Relaxed structures: Sc2PdZn

In Sc2PdZn, a fraction x of the Sc atoms was replaced by Mg. Every composition used one cell of 12 atoms with 6 of these sites, and the atoms and the lattice relaxed.

Sc2PdZn (Immm), relaxed in r2SCAN:
{"group": "Immm", "cell": {"a": 4.687, "b": 4.688, "c": 6.619}, "sites": [["Pd", "2a", 0, 0, 0], ["Sc", "4j", 0, 0.5, 0.25], ["Zn", "2c", 0, 0, 0.5]]}

Sc2PdZn (started in Immm), relaxed in PBEsol:
{"group": "I4/mmm", "cell": {"a": 4.646, "c": 6.565}, "sites": [["Pd", "2a", 0, 0, 0], ["Sc", "4d", 0, 0.5, 0.25], ["Zn", "2b", 0, 0, 0.5]]}

Mg2Sc4Pd3Zn3 (Imm2), relaxed in PBEsol:
{"group": "Imm2", "cell": {"a": 4.598, "b": 13.796, "c": 6.508}, "sites": [["Mg", "4d", 0, 0.1654, 0.2507], ["Pd", "2a", 0, 0, 0.9811], ["Pd", "4d", 0, 0.3387, 0.0079], ["Sc", "2b", 0, 0.5, 0.2482], ["Sc", "2b", 0, 0.5, 0.746], ["Sc", "4d", 0, 0.1695, 0.7523], ["Zn", "2a", 0, 0, 0.5023], ["Zn", "4d", 0, 0.3322, 0.5003]]}

MgScPdZn (Imm2), relaxed in r2SCAN:
{"group": "Imm2", "cell": {"a": 4.6, "b": 4.601, "c": 6.497}, "sites": [["Mg", "2b", 0, 0.5, 0.75], ["Pd", "2a", 0, 0, 0.0001], ["Sc", "2b", 0, 0.5, 0.25], ["Zn", "2a", 0, 0, 0.4999]]}

MgScPdZn (Imm2), relaxed in PBEsol:
{"group": "Imm2", "cell": {"a": 4.569, "b": 4.57, "c": 6.456}, "sites": [["Mg", "2b", 0, 0.5, 0.25], ["Pd", "2a", 0, 0, 0.9999], ["Sc", "2b", 0, 0.5, 0.75], ["Zn", "2a", 0, 0, 0.5001]]}

Mg2PdZn (Immm), relaxed in r2SCAN:
{"group": "Immm", "cell": {"a": 4.516, "b": 4.518, "c": 6.404}, "sites": [["Mg", "4j", 0, 0.5, 0.25], ["Pd", "2a", 0, 0, 0], ["Zn", "2c", 0, 0, 0.5]]}

Mg2PdZn (Immm), relaxed in PBEsol:
{"group": "Immm", "cell": {"a": 4.503, "b": 4.505, "c": 6.377}, "sites": [["Mg", "4j", 0, 0.5, 0.25], ["Pd", "2a", 0, 0, 0], ["Zn", "2c", 0, 0, 0.5]]}
